Relaxed structures: WAlO4

In WAlO4, one W atom in 6 was replaced by Se or Ir. All runs used one cell of 36 atoms, in which the atoms and the lattice relaxed.

WAlO4 (C2/m), relaxed in HSEsol:
{"group": "C2/m", "cell": {"a": 9.042, "b": 5.679, "c": 4.525, "beta": 92.27}, "sites": [["Al", "4i", 0.2392, 0, 0.5112], ["O", "4i", 0.0971, 0, 0.8011], ["O", "4i", 0.1146, 0.5, 0.7782], ["O", "8j", 0.1502, 0.254, 0.3017], ["W", "4g", 0, 0.2723, 0]]}

Se substituting for W in WAlO4 (C2/m), 1 in 6, relaxed in HSE06:
36
Lattice="-4.3606 2.9151 -4.5382 4.7161 2.9145 -4.5309 0.1782 -5.8186 -4.5272" pbc="T T T"
O -0.955 1.392 -10.469
O -0.986 -1.467 -10.4
O 1.392 0.003 -10.087
O 1.254 2.872 -9.937
W 0.356 -1.3 -9.057
W 0.373 4.427 -9.055
W 0.367 1.301 -9.046
O -0.55 -2.885 -8.173
O -0.576 2.851 -8.175
O 3.868 -3.148 -8.128
O -0.681 0.005 -8.029
O 1.707 -1.456 -7.714
O 1.689 1.412 -7.717
O 1.67 4.328 -7.67
O -2.808 -1.408 -7.648
Al -1.974 -2.852 -6.907
Al 2.508 -2.942 -6.803
Al -2.127 -0.012 -6.766
Al 2.638 -0.017 -6.822
Al -1.943 2.883 -6.825
Al 2.494 2.934 -6.696
O -1.167 -4.248 -5.928
O -1.106 -1.41 -5.851
O -1.139 1.415 -5.894
O 3.403 1.431 -5.941
O 1.256 0.065 -5.532
O -3.35 2.668 -5.478
O 1.064 -2.841 -5.43
O 1.111 2.918 -5.411
Se 0.123 -4.123 -4.614
W 0.175 -1.177 -4.533
W 0.171 1.406 -4.53
O -0.719 -2.853 -3.679
O -0.881 0.068 -3.502
O 1.481 -1.44 -3.176
O 1.466 1.398 -3.11

Se substituting for W in WAlO4 (C2/m), 1 in 6, relaxed in PBEsol:
36
Lattice="-4.372 2.9139 -4.5502 4.7192 2.9164 -4.5322 0.1711 -5.8249 -4.5376" pbc="T T T"
O -0.962 1.401 -10.486
O -1.001 -1.465 -10.427
O 1.387 -0.003 -10.11
O 1.253 2.873 -9.961
W 0.347 -1.318 -9.076
W 0.356 1.296 -9.062
W 0.356 4.408 -9.066
O -0.567 -2.893 -8.19
O -0.594 2.857 -8.183
O 3.87 -3.119 -8.138
O -0.701 -0.003 -8.044
O 1.701 -1.456 -7.728
O -2.836 -1.419 -7.68
O 1.681 1.422 -7.727
O 1.663 4.33 -7.684
Al -1.97 -2.878 -6.908
Al 2.496 -2.935 -6.803
Al -2.132 -0.009 -6.782
Al 2.636 -0.013 -6.84
Al -1.964 2.89 -6.833
Al 2.499 2.938 -6.7
O -1.181 -4.284 -5.947
O -1.13 -1.416 -5.885
O -1.156 1.424 -5.906
O 3.4 1.432 -5.94
O 1.252 0.056 -5.553
O -3.369 2.701 -5.483
O 1.081 -2.831 -5.438
O 1.102 2.916 -5.425
Se 0.151 -4.179 -4.585
W 0.169 -1.21 -4.549
W 0.167 1.392 -4.54
O -0.724 -2.843 -3.671
O -0.893 0.054 -3.518
O 1.479 -1.43 -3.172
O 1.468 1.412 -3.12

Se substituting for W in WAlO4 (C2/m), 1 in 6, relaxed in r2SCAN:
36
Lattice="-4.369 2.9207 -4.5471 4.7174 2.9206 -4.532 0.1742 -5.8314 -4.5331" pbc="T T T"
O -0.963 1.398 -10.483
O -0.999 -1.47 -10.415
O 1.391 0.003 -10.104
O 1.255 2.879 -9.952
W 0.35 -1.307 -9.069
W 0.358 1.303 -9.056
W 0.362 4.432 -9.064
O -0.564 -2.892 -8.18
O -0.591 2.86 -8.178
O 3.861 -3.146 -8.128
O -0.696 0.004 -8.033
O 1.704 -1.46 -7.722
O -2.82 -1.413 -7.663
O 1.685 1.419 -7.722
O 1.665 4.338 -7.678
Al -1.976 -2.866 -6.911
Al 2.501 -2.946 -6.804
Al -2.132 -0.011 -6.776
Al 2.637 -0.016 -6.832
Al -1.956 2.89 -6.831
Al 2.494 2.941 -6.702
O -1.177 -4.27 -5.942
O -1.119 -1.417 -5.869
O -1.149 1.421 -5.904
O 3.402 1.433 -5.944
O 1.258 0.061 -5.548
O -3.355 2.684 -5.49
O 1.073 -2.842 -5.441
O 1.11 2.922 -5.423
Se 0.132 -4.146 -4.607
W 0.171 -1.187 -4.541
W 0.169 1.406 -4.537
O -0.728 -2.855 -3.675
O -0.892 0.062 -3.508
O 1.48 -1.441 -3.176
O 1.465 1.404 -3.112

Se substituting for W in WAlO4 (C2/m), 1 in 6, relaxed in HSEsol:
36
Lattice="-4.3364 2.9 -4.5125 4.6796 2.8993 -4.4955 0.1722 -5.7888 -4.4971" pbc="T T T"
O -0.959 1.388 -10.397
O -0.991 -1.457 -10.332
O 1.375 0.004 -10.023
O 1.238 2.855 -9.871
W 0.345 -1.296 -8.998
W 0.354 1.292 -8.983
W 0.358 4.399 -8.991
O 3.833 -3.121 -8.069
O -0.557 -2.87 -8.12
O -0.585 2.838 -8.116
O -0.689 0.004 -7.972
O 1.688 -1.447 -7.661
O 1.672 1.409 -7.662
O -2.806 -1.398 -7.61
O 1.651 4.305 -7.617
Al -1.964 -2.84 -6.862
Al 2.48 -2.924 -6.75
Al 2.617 -0.016 -6.778
Al -1.941 2.869 -6.778
Al -2.12 -0.012 -6.723
Al 2.475 2.921 -6.645
O -1.163 -4.229 -5.89
O -1.141 1.409 -5.856
O 3.376 1.422 -5.895
O -1.11 -1.407 -5.821
O 1.243 0.063 -5.5
O 1.054 -2.827 -5.393
O -3.334 2.663 -5.445
O 1.098 2.903 -5.375
Se 0.126 -4.115 -4.575
W 0.168 -1.18 -4.506
W 0.166 1.394 -4.501
O -0.717 -2.84 -3.654
O -0.881 0.064 -3.481
O 1.466 -1.431 -3.153
O 1.452 1.393 -3.088

Ir substituting for W in WAlO4 (C2/m), 1 in 6, spin-polarized, relaxed in HSE06:
36
Lattice="-4.3577 2.8534 -4.5416 4.7365 2.8545 -4.5558 0.1884 -5.7081 -4.5489" pbc="T T T"
O -0.946 -1.438 -10.466
O 1.287 0.004 -10.001
W 0.375 -1.548 -9.1
W 0.383 1.555 -9.092
W 0.385 4.15 -9.09
O 4.005 -2.876 -8.206
O -0.535 0.005 -8.192
O -0.698 -2.848 -8.098
O 3.872 0.078 -8.12
O -0.704 2.85 -8.086
O -2.83 -1.407 -7.693
O 1.701 -1.44 -7.733
O -2.862 1.414 -7.716
O 1.69 1.445 -7.718
O 1.695 4.233 -7.728
Al 2.661 -2.845 -6.884
Al -1.911 -0.008 -6.888
Al 2.674 2.853 -6.853
Al -2.093 -2.862 -6.773
Al 2.46 -0.001 -6.77
Al -2.092 2.861 -6.772
O -1.144 -4.254 -5.954
O -1.114 -1.443 -5.918
O 3.43 -1.397 -5.939
O -1.122 1.446 -5.917
O 3.417 1.384 -5.926
O 1.259 2.854 -5.555
O 1.248 -2.771 -5.536
O -3.274 -0.004 -5.541
O 1.093 -0.024 -5.432
O -3.437 2.828 -5.445
Ir 0.192 -4.219 -4.552
W 0.183 -1.575 -4.552
W 0.182 1.564 -4.553
O -0.71 -0.03 -3.664
O 1.489 1.461 -3.168

Ir substituting for W in WAlO4 (C2/m), 1 in 6, spin-polarized, relaxed in PBEsol:
36
Lattice="-4.3733 2.852 -4.5606 4.746 2.8526 -4.568 0.1858 -5.7048 -4.5644" pbc="T T T"
O -0.948 -1.437 -10.512
O 1.289 0.004 -10.039
W 0.372 -1.547 -9.131
W 0.377 1.551 -9.123
W 0.379 4.161 -9.124
O 4.011 -2.855 -8.233
O -0.546 0.002 -8.217
O -0.716 -2.849 -8.132
O 3.849 0.059 -8.125
O -0.715 2.852 -8.115
O 1.695 -1.442 -7.754
O 1.694 4.233 -7.75
O -2.845 -1.395 -7.719
O -2.881 1.414 -7.741
O 1.685 1.441 -7.739
Al 2.663 -2.844 -6.906
Al -1.916 -0.003 -6.905
Al 2.674 2.849 -6.879
Al -2.104 -2.856 -6.804
Al 2.454 -0.005 -6.783
Al -2.098 2.862 -6.801
O -1.149 -4.244 -5.979
O 3.435 -1.401 -5.952
O -1.121 -1.446 -5.942
O -1.133 1.45 -5.943
O 3.424 1.384 -5.944
O 1.27 -2.787 -5.571
O -3.28 -0.004 -5.56
O 1.267 2.852 -5.574
O 1.093 -0.031 -5.451
O -3.45 2.847 -5.465
Ir 0.188 -4.188 -4.567
W 0.179 -1.6 -4.565
W 0.181 1.546 -4.568
O -0.721 -0.033 -3.676
O 1.496 1.46 -3.182

Ir substituting for W in WAlO4 (C2/m), 1 in 6, spin-polarized, relaxed in r2SCAN:
36
Lattice="-4.3688 2.8562 -4.5543 4.7431 2.857 -4.5635 0.1865 -5.7133 -4.559" pbc="T T T"
O -0.951 -1.438 -10.495
O 1.292 0.004 -10.029
W 0.372 -1.55 -9.121
W 0.378 1.555 -9.114
W 0.379 4.16 -9.112
O 4.003 -2.87 -8.218
O -0.547 0.004 -8.206
O -0.713 -2.852 -8.115
O 3.856 0.07 -8.121
O -0.716 2.854 -8.102
O -2.837 -1.403 -7.707
O 1.699 -1.442 -7.747
O -2.873 1.415 -7.731
O 1.687 1.445 -7.731
O 1.694 4.24 -7.743
Al 2.66 -2.847 -6.896
Al -1.914 -0.005 -6.898
Al 2.672 2.854 -6.871
Al -2.099 -2.863 -6.793
Al 2.457 -0.003 -6.78
Al -2.096 2.865 -6.792
O -1.151 -4.256 -5.974
O 3.433 -1.4 -5.95
O -1.119 -1.447 -5.934
O 3.419 1.387 -5.939
O -1.13 1.45 -5.935
O 1.264 -2.781 -5.561
O -3.275 -0.004 -5.558
O 1.267 2.856 -5.573
O -3.441 2.84 -5.464
O 1.097 -0.028 -5.447
Ir 0.19 -4.208 -4.562
W 0.181 -1.591 -4.56
W 0.181 1.557 -4.563
O -0.721 -0.032 -3.669
O 1.494 1.462 -3.174

Ir substituting for W in WAlO4 (C2/m), 1 in 6, spin-polarized, relaxed in HSEsol:
36
Lattice="-4.3356 2.8379 -4.5194 4.7029 2.8387 -4.5245 0.1828 -5.6762 -4.5217" pbc="T T T"
O -0.949 -1.43 -10.407
O 1.272 0.005 -9.942
W 0.365 -1.54 -9.047
W 0.371 1.547 -9.039
W 0.373 4.13 -9.036
O 3.972 -2.853 -8.153
O -0.706 -2.833 -8.05
O -0.541 0.005 -8.144
O 3.833 0.07 -8.062
O -0.711 2.836 -8.037
O -2.822 -1.395 -7.652
O 1.681 -1.432 -7.685
O -2.854 1.407 -7.674
O 1.671 1.437 -7.671
O 1.677 4.211 -7.68
Al 2.637 -2.829 -6.841
Al -1.903 -0.007 -6.848
Al 2.651 2.838 -6.811
Al -2.088 -2.844 -6.736
Al 2.437 -0.002 -6.727
Al -2.087 2.846 -6.733
O -1.14 -4.227 -5.919
O -1.112 -1.436 -5.885
O 3.403 -1.39 -5.899
O -1.122 1.438 -5.885
O 3.391 1.377 -5.888
O 1.242 -2.763 -5.508
O -3.255 -0.002 -5.513
O 1.251 2.838 -5.524
O 1.082 -0.026 -5.4
O -3.421 2.819 -5.416
Ir 0.186 -4.188 -4.524
W 0.178 -1.573 -4.525
W 0.176 1.552 -4.525
O -0.711 -0.032 -3.643
O 1.477 1.452 -3.149
